Relaxed structures: RbCrCl3

In RbCrCl3, one Cr atom in 8 (site 2 of 2) was replaced by Fe, Sb or Bi. All runs used one cell of 40 atoms, in which the atoms and the lattice relaxed.

Fe substituting for Cr (site 2 of 2) in RbCrCl3 (C2/c), 1 in 8, spin-polarized, not the ground state, relaxed in HSE06:
{"group": "P-1", "cell": {"a": 7.123, "b": 7.152, "c": 25.798, "alpha": 85.03, "beta": 89.99, "gamma": 60.51}, "sites": [["Cl", "2i", 0.1368, 0.1671, 0.6754], ["Cl", "2i", 0.1693, 0.1456, 0.1719], ["Cl", "2i", 0.1999, 0.1536, 0.9286], ["Cl", "2i", 0.2341, 0.1458, 0.4268], ["Cl", "2i", 0.3029, 0.8408, 0.5749], ["Cl", "2i", 0.3186, 0.3266, 0.5405], ["Cl", "2i", 0.3309, 0.3279, 0.0419], ["Cl", "2i", 0.3342, 0.8436, 0.0664], ["Cl", "2i", 0.3373, 0.3349, 0.7928], ["Cl", "2i", 0.3571, 0.8589, 0.8218], ["Cl", "2i", 0.3631, 0.3176, 0.2893], ["Cl", "2i", 0.3899, 0.8412, 0.3207], ["Cr", "1f", 0.5, 0, 0.5], ["Cr", "2i", 0.4501, 0.0053, 0.6256], ["Cr", "2i", 0.4847, 0.9935, 0.1224], ["Cr", "2i", 0.4859, 0.0095, 0.7513], ["Fe", "1d", 0.5, 0, 0], ["Rb", "2i", 0.135, 0.6732, 0.6848], ["Rb", "2i", 0.1632, 0.6533, 0.1803], ["Rb", "2i", 0.1689, 0.6739, 0.9365], ["Rb", "2i", 0.1944, 0.6642, 0.4334]]}

Fe substituting for Cr (site 2 of 2) in RbCrCl3 (C2/c), 1 in 8, spin-polarized, not the ground state, relaxed in PBEsol:
{"group": "P-1", "cell": {"a": 6.933, "b": 6.961, "c": 24.415, "alpha": 87.27, "beta": 89.69, "gamma": 60.4}, "sites": [["Cl", "2i", 0.1357, 0.1712, 0.6811], ["Cl", "2i", 0.168, 0.1558, 0.1729], ["Cl", "2i", 0.1871, 0.1608, 0.934], ["Cl", "2i", 0.2241, 0.1472, 0.428], ["Cl", "2i", 0.3054, 0.8364, 0.5742], ["Cl", "2i", 0.3164, 0.3313, 0.5457], ["Cl", "2i", 0.3307, 0.3343, 0.0517], ["Cl", "2i", 0.3351, 0.8363, 0.0632], ["Cl", "2i", 0.3409, 0.3263, 0.8046], ["Cl", "2i", 0.3452, 0.8519, 0.8228], ["Cl", "2i", 0.3588, 0.3261, 0.292], ["Cl", "2i", 0.3813, 0.8413, 0.3157], ["Cr", "1f", 0.5, 0, 0.5], ["Cr", "2i", 0.4546, 0.0051, 0.6276], ["Cr", "2i", 0.487, 0.0017, 0.118], ["Cr", "2i", 0.489, 0.0025, 0.7551], ["Fe", "1d", 0.5, 0, 0], ["Rb", "2i", 0.1405, 0.6713, 0.6907], ["Rb", "2i", 0.167, 0.655, 0.1777], ["Rb", "2i", 0.1681, 0.6692, 0.9403], ["Rb", "2i", 0.1903, 0.6629, 0.4337]]}

Fe substituting for Cr (site 2 of 2) in RbCrCl3 (C2/c), 1 in 8, spin-polarized, not the ground state, relaxed in r2SCAN:
{"group": "P-1", "cell": {"a": 7.016, "b": 7.04, "c": 25.259, "alpha": 86.47, "beta": 89.72, "gamma": 60.43}, "sites": [["Cl", "2i", 0.1326, 0.1732, 0.6777], ["Cl", "2i", 0.1673, 0.151, 0.1737], ["Cl", "2i", 0.1922, 0.1579, 0.9311], ["Cl", "2i", 0.2257, 0.1484, 0.4278], ["Cl", "2i", 0.3035, 0.8373, 0.5738], ["Cl", "2i", 0.3152, 0.3317, 0.5434], ["Cl", "2i", 0.3297, 0.333, 0.0447], ["Cl", "2i", 0.3313, 0.8417, 0.065], ["Cl", "2i", 0.3344, 0.3402, 0.7965], ["Cl", "2i", 0.3488, 0.8576, 0.8215], ["Cl", "2i", 0.3629, 0.3213, 0.2918], ["Cl", "2i", 0.3848, 0.8375, 0.3193], ["Cr", "1f", 0.5, 0, 0.5], ["Cr", "2i", 0.4518, 0.0064, 0.6259], ["Cr", "2i", 0.4845, 0.0105, 0.7518], ["Cr", "2i", 0.487, 0.9941, 0.1218], ["Fe", "1d", 0.5, 0, 0], ["Rb", "2i", 0.134, 0.6754, 0.6865], ["Rb", "2i", 0.165, 0.6543, 0.1811], ["Rb", "2i", 0.1698, 0.6716, 0.9368], ["Rb", "2i", 0.1928, 0.6639, 0.4341]]}

Sb substituting for Cr (site 2 of 2) in RbCrCl3 (C2/c), 1 in 8, spin-polarized, not the ground state, relaxed in HSE06:
{"group": "P-1", "cell": {"a": 7.155, "b": 7.166, "c": 26.898, "alpha": 83.32, "beta": 89.07, "gamma": 60.43}, "sites": [["Cl", "2i", 0.1127, 0.1376, 0.4056], ["Cl", "2i", 0.1459, 0.164, 0.928], ["Cl", "2i", 0.2311, 0.1274, 0.1718], ["Cl", "2i", 0.2461, 0.1657, 0.6858], ["Cl", "2i", 0.3062, 0.3033, 0.2794], ["Cl", "2i", 0.3072, 0.8027, 0.3152], ["Cl", "2i", 0.3117, 0.8495, 0.8308], ["Cl", "2i", 0.3168, 0.3418, 0.7971], ["Cl", "2i", 0.3373, 0.3665, 0.5388], ["Cl", "2i", 0.3517, 0.321, 0.0394], ["Cl", "2i", 0.3848, 0.8389, 0.07], ["Cl", "2i", 0.4271, 0.8407, 0.5904], ["Cr", "1d", 0.5, 0, 0], ["Cr", "2i", 0.4297, 0.9878, 0.3618], ["Cr", "2i", 0.4557, 0.0122, 0.879], ["Cr", "2i", 0.4953, 0.9784, 0.2422], ["Rb", "2i", 0.1211, 0.6503, 0.4222], ["Rb", "2i", 0.1425, 0.673, 0.9362], ["Rb", "2i", 0.188, 0.6501, 0.1767], ["Rb", "2i", 0.2034, 0.691, 0.696], ["Sb", "1f", 0.5, 0, 0.5]]}

Sb substituting for Cr (site 2 of 2) in RbCrCl3 (C2/c), 1 in 8, spin-polarized, not the ground state, relaxed in PBEsol:
{"group": "P-1", "cell": {"a": 6.924, "b": 6.959, "c": 26.104, "alpha": 84.98, "beta": 89.52, "gamma": 60.34}, "sites": [["Cl", "2i", 0.1153, 0.147, 0.4059], ["Cl", "2i", 0.1417, 0.171, 0.9292], ["Cl", "2i", 0.2217, 0.133, 0.1717], ["Cl", "2i", 0.2358, 0.1747, 0.6883], ["Cl", "2i", 0.304, 0.8012, 0.3133], ["Cl", "2i", 0.3064, 0.3066, 0.2811], ["Cl", "2i", 0.3096, 0.8481, 0.8296], ["Cl", "2i", 0.3164, 0.347, 0.801], ["Cl", "2i", 0.3436, 0.3755, 0.5423], ["Cl", "2i", 0.3513, 0.3258, 0.0421], ["Cl", "2i", 0.3756, 0.8395, 0.0681], ["Cl", "2i", 0.4098, 0.8467, 0.5907], ["Cr", "1d", 0.5, 0, 0], ["Cr", "2i", 0.4368, 0.9855, 0.3605], ["Cr", "2i", 0.4588, 0.0117, 0.8796], ["Cr", "2i", 0.4964, 0.9779, 0.2409], ["Rb", "2i", 0.1295, 0.6502, 0.4236], ["Rb", "2i", 0.1451, 0.6728, 0.9373], ["Rb", "2i", 0.1879, 0.6507, 0.1774], ["Rb", "2i", 0.1993, 0.6931, 0.6984], ["Sb", "1f", 0.5, 0, 0.5]]}

Sb substituting for Cr (site 2 of 2) in RbCrCl3 (C2/c), 1 in 8, spin-polarized, not the ground state, relaxed in r2SCAN:
{"group": "P-1", "cell": {"a": 7.03, "b": 7.042, "c": 26.487, "alpha": 84.56, "beta": 89.32, "gamma": 60.18}, "sites": [["Cl", "2i", 0.1108, 0.1493, 0.4053], ["Cl", "2i", 0.1421, 0.1712, 0.9293], ["Cl", "2i", 0.2221, 0.1323, 0.1721], ["Cl", "2i", 0.2342, 0.178, 0.687], ["Cl", "2i", 0.3062, 0.7991, 0.3136], ["Cl", "2i", 0.3076, 0.3055, 0.2811], ["Cl", "2i", 0.3092, 0.8497, 0.8295], ["Cl", "2i", 0.3143, 0.3488, 0.8002], ["Cl", "2i", 0.3514, 0.3699, 0.5428], ["Cl", "2i", 0.3514, 0.3259, 0.0417], ["Cl", "2i", 0.3769, 0.8376, 0.0687], ["Cl", "2i", 0.4133, 0.8441, 0.5901], ["Cr", "1d", 0.5, 0, 0], ["Cr", "2i", 0.4365, 0.9827, 0.3617], ["Cr", "2i", 0.458, 0.0129, 0.8793], ["Cr", "2i", 0.4972, 0.9757, 0.2417], ["Rb", "2i", 0.1247, 0.6503, 0.4226], ["Rb", "2i", 0.1429, 0.6745, 0.937], ["Rb", "2i", 0.1895, 0.6491, 0.177], ["Rb", "2i", 0.1981, 0.6976, 0.6987], ["Sb", "1f", 0.5, 0, 0.5]]}

Bi substituting for Cr (site 2 of 2) in RbCrCl3 (C2/c), 1 in 8, spin-polarized, not the ground state, relaxed in HSE06:
{"group": "P-1", "cell": {"a": 7.148, "b": 7.177, "c": 27.005, "alpha": 83.19, "beta": 89.15, "gamma": 60.48}, "sites": [["Bi", "1f", 0.5, 0, 0.5], ["Cl", "2i", 0.1236, 0.1327, 0.4044], ["Cl", "2i", 0.1436, 0.1652, 0.9285], ["Cl", "2i", 0.2357, 0.1245, 0.1713], ["Cl", "2i", 0.2373, 0.1693, 0.6871], ["Cl", "2i", 0.3067, 0.8526, 0.8316], ["Cl", "2i", 0.3116, 0.3445, 0.7977], ["Cl", "2i", 0.3142, 0.2993, 0.2782], ["Cl", "2i", 0.3154, 0.7993, 0.3145], ["Cl", "2i", 0.3277, 0.377, 0.5389], ["Cl", "2i", 0.3532, 0.3197, 0.0393], ["Cl", "2i", 0.3864, 0.838, 0.0699], ["Cl", "2i", 0.4172, 0.8445, 0.5922], ["Cr", "1d", 0.5, 0, 0], ["Cr", "2i", 0.4394, 0.9841, 0.3604], ["Cr", "2i", 0.4523, 0.0142, 0.8795], ["Cr", "2i", 0.4979, 0.0248, 0.7587], ["Rb", "2i", 0.1275, 0.6474, 0.4211], ["Rb", "2i", 0.1406, 0.6742, 0.9367], ["Rb", "2i", 0.1927, 0.6471, 0.1759], ["Rb", "2i", 0.1964, 0.6941, 0.6968]]}

Bi substituting for Cr (site 2 of 2) in RbCrCl3 (C2/c), 1 in 8, spin-polarized, not the ground state, relaxed in PBEsol:
{"group": "P-1", "cell": {"a": 6.916, "b": 6.964, "c": 26.236, "alpha": 84.82, "beta": 89.51, "gamma": 60.38}, "sites": [["Bi", "1f", 0.5, 0, 0.5], ["Cl", "2i", 0.1273, 0.143, 0.4043], ["Cl", "2i", 0.1379, 0.1717, 0.9301], ["Cl", "2i", 0.2251, 0.1773, 0.6898], ["Cl", "2i", 0.229, 0.1299, 0.1714], ["Cl", "2i", 0.3024, 0.8504, 0.8309], ["Cl", "2i", 0.3083, 0.3495, 0.8016], ["Cl", "2i", 0.3142, 0.7985, 0.3123], ["Cl", "2i", 0.3166, 0.3033, 0.2798], ["Cl", "2i", 0.3326, 0.3871, 0.5421], ["Cl", "2i", 0.3537, 0.3246, 0.0419], ["Cl", "2i", 0.3795, 0.8378, 0.0683], ["Cl", "2i", 0.3985, 0.8509, 0.5925], ["Cr", "1d", 0.5, 0, 0], ["Cr", "2i", 0.448, 0.9828, 0.3588], ["Cr", "2i", 0.4531, 0.0138, 0.8802], ["Cr", "2i", 0.4945, 0.025, 0.7601], ["Rb", "2i", 0.1379, 0.6476, 0.4224], ["Rb", "2i", 0.1412, 0.6741, 0.9379], ["Rb", "2i", 0.1904, 0.6949, 0.6991], ["Rb", "2i", 0.1946, 0.648, 0.1764]]}

Bi substituting for Cr (site 2 of 2) in RbCrCl3 (C2/c), 1 in 8, spin-polarized, not the ground state, relaxed in r2SCAN:
{"group": "P-1", "cell": {"a": 7.022, "b": 7.047, "c": 26.612, "alpha": 84.42, "beta": 89.45, "gamma": 60.22}, "sites": [["Bi", "1f", 0.5, 0, 0.5], ["Cl", "2i", 0.1219, 0.143, 0.4039], ["Cl", "2i", 0.1394, 0.1721, 0.9298], ["Cl", "2i", 0.2255, 0.1818, 0.6884], ["Cl", "2i", 0.2273, 0.1295, 0.1715], ["Cl", "2i", 0.3039, 0.8522, 0.8304], ["Cl", "2i", 0.3085, 0.3515, 0.8009], ["Cl", "2i", 0.3146, 0.7951, 0.3125], ["Cl", "2i", 0.3152, 0.3014, 0.2798], ["Cl", "2i", 0.3401, 0.3816, 0.5427], ["Cl", "2i", 0.3531, 0.3249, 0.0415], ["Cl", "2i", 0.3794, 0.8363, 0.0686], ["Cl", "2i", 0.404, 0.8483, 0.5921], ["Cr", "1d", 0.5, 0, 0], ["Cr", "2i", 0.4463, 0.9784, 0.3601], ["Cr", "2i", 0.454, 0.0148, 0.8798], ["Cr", "2i", 0.496, 0.0276, 0.7593], ["Rb", "2i", 0.132, 0.6465, 0.4211], ["Rb", "2i", 0.1406, 0.6753, 0.9373], ["Rb", "2i", 0.1908, 0.7008, 0.6996], ["Rb", "2i", 0.1946, 0.6464, 0.1762]]}
